Relaxed structures: NiPt

In NiPt, one Pt atom in 16 was replaced by Zn, Ga or Ir. All runs used one cell of 32 atoms, in which the atoms and the lattice relaxed.

Zn substituting for Pt in NiPt (P4/mmm), 1 in 16, spin-polarized, relaxed in PBEsol:
{"group": "I4/mmm", "cell": {"a": 7.567, "c": 14.269}, "sites": [["Ni", "16n", 0, 0.248, 0.3756], ["Ni", "16n", 0, 0.2508, 0.125], ["Pt", "2a", 0, 0, 0], ["Pt", "4c", 0, 0.5, 0], ["Pt", "4d", 0, 0.5, 0.25], ["Pt", "4e", 0, 0, 0.2501], ["Pt", "8f", 0.25, 0.25, 0.25], ["Pt", "8h", 0.2476, 0.2476, 0.5], ["Zn", "2b", 0, 0, 0.5]]}

Zn substituting for Pt in NiPt (P4/mmm), 1 in 16, spin-polarized, relaxed in r2SCAN (doubtful):
{"group": "I4/mmm", "cell": {"a": 7.636, "c": 14.36}, "sites": [["Ni", "16n", 0, 0.2481, 0.3759], ["Ni", "16n", 0, 0.2505, 0.1252], ["Pt", "2a", 0, 0, 0], ["Pt", "4c", 0, 0.5, 0], ["Pt", "4d", 0, 0.5, 0.25], ["Pt", "4e", 0, 0, 0.2511], ["Pt", "8f", 0.25, 0.25, 0.25], ["Pt", "8h", 0.2477, 0.2477, 0.5], ["Zn", "2b", 0, 0, 0.5]]}

Ga substituting for Pt in NiPt (P4/mmm), 1 in 16, spin-polarized, relaxed in PBEsol:
{"group": "I4/mmm", "cell": {"a": 7.566, "c": 14.285}, "sites": [["Ga", "2b", 0, 0, 0.5], ["Ni", "16n", 0, 0.2474, 0.3753], ["Ni", "16n", 0, 0.2508, 0.1248], ["Pt", "2a", 0, 0, 0], ["Pt", "4c", 0, 0.5, 0], ["Pt", "4d", 0, 0.5, 0.25], ["Pt", "4e", 0, 0, 0.2493], ["Pt", "8f", 0.25, 0.25, 0.25], ["Pt", "8h", 0.247, 0.247, 0.5]]}

Ga substituting for Pt in NiPt (P4/mmm), 1 in 16, spin-polarized, relaxed in r2SCAN (doubtful):
{"group": "I4/mmm", "cell": {"a": 7.632, "c": 14.388}, "sites": [["Ga", "2b", 0, 0, 0.5], ["Ni", "16n", 0, 0.248, 0.3755], ["Ni", "16n", 0, 0.2503, 0.1252], ["Pt", "2a", 0, 0, 0], ["Pt", "4c", 0, 0.5, 0], ["Pt", "4d", 0, 0.5, 0.25], ["Pt", "4e", 0, 0, 0.2502], ["Pt", "8f", 0.25, 0.25, 0.25], ["Pt", "8h", 0.247, 0.247, 0.5]]}

Ir substituting for Pt in NiPt (P4/mmm), 1 in 16, spin-polarized, relaxed in PBEsol:
{"group": "I4/mmm", "cell": {"a": 7.58, "c": 14.251}, "sites": [["Ir", "2b", 0, 0, 0.5], ["Ni", "16n", 0, 0.2469, 0.3754], ["Ni", "16n", 0, 0.25, 0.1244], ["Pt", "2a", 0, 0, 0], ["Pt", "4c", 0, 0.5, 0], ["Pt", "4d", 0, 0.5, 0.25], ["Pt", "4e", 0, 0, 0.2488], ["Pt", "8f", 0.25, 0.25, 0.25], ["Pt", "8h", 0.2481, 0.2481, 0.5]]}

Ir substituting for Pt in NiPt (P4/mmm), 1 in 16, spin-polarized, relaxed in r2SCAN (doubtful):
{"group": "I4/mmm", "cell": {"a": 7.657, "c": 14.304}, "sites": [["Ir", "2b", 0, 0, 0.5], ["Ni", "16n", 0, 0.2474, 0.3756], ["Ni", "16n", 0, 0.2499, 0.1247], ["Pt", "2a", 0, 0, 0], ["Pt", "4c", 0, 0.5, 0], ["Pt", "4d", 0, 0.5, 0.25], ["Pt", "4e", 0, 0, 0.2491], ["Pt", "8f", 0.25, 0.25, 0.25], ["Pt", "8h", 0.2487, 0.2487, 0.5]]}
